Relaxed structures: Nb4Cu3

In Nb4Cu3, every Nb atom was replaced by Ta or W. Each began in the structure of Nb4Cu3, and the atoms and the lattice relaxed within its symmetry.

W4Cu3 (P6/mmm), unstable to distortion according to a learned potential, relaxed in PBEsol:
{"group": "P6/mmm", "cell": {"a": 4.753, "c": 4.902}, "sites": [["Cu", "3g", 0, 0.5, 0.5], ["W", "2c", "1/3", "2/3", 0], ["W", "2e", 0, 0, 0.2422]]}

W4Cu3 (P6/mmm), held on the lattice of Nb4Cu3, relaxed in r2SCAN:
{"group": "P6/mmm", "cell": {"a": 4.944, "c": 5.026}, "sites": [["Cu", "3g", 0, 0.5, 0.5], ["W", "2c", "1/3", "2/3", 0], ["W", "2e", 0, 0, 0.2402]]}

W4Cu3 (P6/mmm), held on the lattice of Nb4Cu3, relaxed in PBEsol:
{"group": "P6/mmm", "cell": {"a": 4.903, "c": 4.999}, "sites": [["Cu", "3g", 0, 0.5, 0.5], ["W", "2c", "1/3", "2/3", 0], ["W", "2e", 0, 0, 0.2407]]}
